Relaxed structures: Ni6In2SnSb

One point defect at a time was put into Ni6In2SnSb: Ni vacancy (next to 3 In, 5 Ni and 3 Sn); Sb-on-In antisite. The perfect cell has 30 atoms. Its lattice was held, and the atoms relaxed.

Ni6In2SnSb (P-6m2), relaxed in vdW-DF2 (VASP):
{"group": "P-6m2", "cell": {"a": 4.335, "c": 10.758}, "sites": [["In", "2g", 0, 0, 0.2517], ["Ni", "1a", 0, 0, 0], ["Ni", "1b", 0, 0, 0.5], ["Ni", "2i", "2/3", "1/3", 0.1255], ["Ni", "2i", "2/3", "1/3", 0.3761], ["Sb", "1c", "1/3", "2/3", 0], ["Sn", "1d", "1/3", "2/3", 0.5]]}

A neutral Ni vacancy (next to 3 In, 5 Ni and 3 Sn) in Ni6In2SnSb (P-6m2), 30-atom cell, relaxed in r2SCAN (our DFT code):
{"group": "P31m", "cell": {"a": 7.198, "c": 10.281}, "sites": [["In", "3c", 0, 0.3361, 0.7491], ["In", "3c", 0, 0.3404, 0.253], ["Ni", "1a", 0, 0, 0.11], ["Ni", "1a", 0, 0, 0.622], ["Ni", "1a", 0, 0, 0.8705], ["Ni", "2b", "1/3", "2/3", 0.1222], ["Ni", "2b", "1/3", "2/3", 0.3808], ["Ni", "2b", "1/3", "2/3", 0.6214], ["Ni", "2b", "1/3", "2/3", 0.8782], ["Ni", "3c", 0, 0.3306, 0.0024], ["Ni", "3c", 0, 0.3494, 0.501], ["Sb", "3c", 0, 0.6647, 0.9989], ["Sn", "3c", 0, 0.6832, 0.5006]]}

A neutral Ni vacancy (next to 3 In, 5 Ni and 3 Sn) in Ni6In2SnSb (P-6m2), 30-atom cell, relaxed in PBEsol (our DFT code):
{"group": "P31m", "cell": {"a": 7.173, "c": 10.224}, "sites": [["In", "3c", 0, 0.3358, 0.7492], ["In", "3c", 0, 0.3364, 0.2529], ["Ni", "1a", 0, 0, 0.1123], ["Ni", "1a", 0, 0, 0.6229], ["Ni", "1a", 0, 0, 0.8718], ["Ni", "2b", "1/3", "2/3", 0.1231], ["Ni", "2b", "1/3", "2/3", 0.3799], ["Ni", "2b", "1/3", "2/3", 0.6217], ["Ni", "2b", "1/3", "2/3", 0.8778], ["Ni", "3c", 0, 0.3312, 0.0019], ["Ni", "3c", 0, 0.3516, 0.5015], ["Sb", "3c", 0, 0.665, 0.9996], ["Sn", "3c", 0, 0.6855, 0.4984]]}

A neutral Ni vacancy (next to 3 In, 5 Ni and 3 Sn) in Ni6In2SnSb (P-6m2), 30-atom cell, relaxed in vdW-DF2 (VASP):
{"group": "P31m", "cell": {"a": 7.509, "c": 10.758}, "sites": [["In", "3c", 0, 0.6575, 0.7475], ["In", "3c", 0, 0.6621, 0.2512], ["Ni", "1a", 0, 0, 0.1336], ["Ni", "1a", 0, 0, 0.3737], ["Ni", "1a", 0, 0, 0.8902], ["Ni", "2b", "1/3", "2/3", 0.1249], ["Ni", "2b", "1/3", "2/3", 0.3767], ["Ni", "2b", "1/3", "2/3", 0.6204], ["Ni", "2b", "1/3", "2/3", 0.8755], ["Ni", "3c", 0, 0.6518, 0.501], ["Ni", "3c", 0, 0.6712, 0.9971], ["Sb", "3c", 0, 0.3367, 0.0015], ["Sn", "3c", 0, 0.3176, 0.4967]]}

A neutral Sb-on-In antisite in Ni6In2SnSb (P-6m2), 30-atom cell, relaxed in r2SCAN (our DFT code):
{"group": "P31m", "cell": {"a": 7.198, "c": 10.281}, "sites": [["In", "1a", 0, 0, 0.7477], ["In", "2b", "1/3", "2/3", 0.2517], ["In", "2b", "1/3", "2/3", 0.748], ["Ni", "1a", 0, 0, 0.0011], ["Ni", "1a", 0, 0, 0.4973], ["Ni", "2b", "1/3", "2/3", 0.0041], ["Ni", "2b", "1/3", "2/3", 0.4967], ["Ni", "3c", 0, 0.6664, 0.8784], ["Ni", "3c", 0, 0.6671, 0.6218], ["Ni", "3c", 0, 0.6757, 0.3764], ["Ni", "3c", 0, 0.6786, 0.124], ["Sb", "1a", 0, 0, 0.252], ["Sb", "3c", 0, 0.3355, 0.991], ["Sn", "3c", 0, 0.3356, 0.5086]]}

A neutral Sb-on-In antisite in Ni6In2SnSb (P-6m2), 30-atom cell, relaxed in PBEsol (our DFT code):
{"group": "P31m", "cell": {"a": 7.173, "c": 10.224}, "sites": [["In", "1a", 0, 0, 0.748], ["In", "2b", "1/3", "2/3", 0.2515], ["In", "2b", "1/3", "2/3", 0.7483], ["Ni", "1a", 0, 0, 0.0013], ["Ni", "1a", 0, 0, 0.4974], ["Ni", "2b", "1/3", "2/3", 0.0037], ["Ni", "2b", "1/3", "2/3", 0.497], ["Ni", "3c", 0, 0.6665, 0.878], ["Ni", "3c", 0, 0.667, 0.6221], ["Ni", "3c", 0, 0.6752, 0.3763], ["Ni", "3c", 0, 0.6777, 0.1241], ["Sb", "1a", 0, 0, 0.2518], ["Sb", "3c", 0, 0.3354, 0.9917], ["Sn", "3c", 0, 0.3354, 0.508]]}

A neutral Sb-on-In antisite in Ni6In2SnSb (P-6m2), 30-atom cell, relaxed in vdW-DF2 (VASP):
{"group": "P31m", "cell": {"a": 7.509, "c": 10.758}, "sites": [["In", "1a", 0, 0, 0.2533], ["In", "2b", "1/3", "2/3", 0.2515], ["In", "2b", "1/3", "2/3", 0.748], ["Ni", "1a", 0, 0, 0.0049], ["Ni", "1a", 0, 0, 0.5014], ["Ni", "2b", "1/3", "2/3", 0.5043], ["Ni", "2b", "1/3", "2/3", 0.9922], ["Ni", "3c", 0, 0.3165, 0.8729], ["Ni", "3c", 0, 0.3237, 0.6246], ["Ni", "3c", 0, 0.3343, 0.3764], ["Ni", "3c", 0, 0.3359, 0.125], ["Sb", "1a", 0, 0, 0.749], ["Sb", "3c", 0, 0.6641, 0.009], ["Sn", "3c", 0, 0.6644, 0.492]]}
